Relaxed structures: La2O2Se

In La2O2Se, one Se atom in 6 was replaced by S or Sb. All runs used one cell of 30 atoms, in which the atoms and the lattice relaxed.

S substituting for Se in La2O2Se (P-3m1), 1 in 6, relaxed in PBEsol (Quantum ESPRESSO):
{"group": "P-31m", "cell": {"a": 7.007, "c": 14.121}, "sites": [["La", "6k", 0, 0.3302, 0.8584], ["La", "6k", 0, 0.3337, 0.3553], ["O", "6k", 0, 0.3323, 0.6889], ["O", "6k", 0, 0.3343, 0.1859], ["S", "1a", 0, 0, 0], ["Se", "1b", 0, 0, 0.5], ["Se", "2c", "1/3", "2/3", 0], ["Se", "2d", "1/3", "2/3", 0.5]]}

Sb substituting for Se in La2O2Se (P-3m1), 1 in 6, relaxed in PBEsol (Quantum ESPRESSO):
{"group": "P-31m", "cell": {"a": 7.01, "c": 14.465}, "sites": [["La", "6k", 0, 0.3329, 0.3588], ["La", "6k", 0, 0.3366, 0.8497], ["O", "6k", 0, 0.3326, 0.1931], ["O", "6k", 0, 0.334, 0.6841], ["Sb", "1a", 0, 0, 0], ["Se", "1b", 0, 0, 0.5], ["Se", "2c", "1/3", "2/3", 0], ["Se", "2d", "1/3", "2/3", 0.5]]}
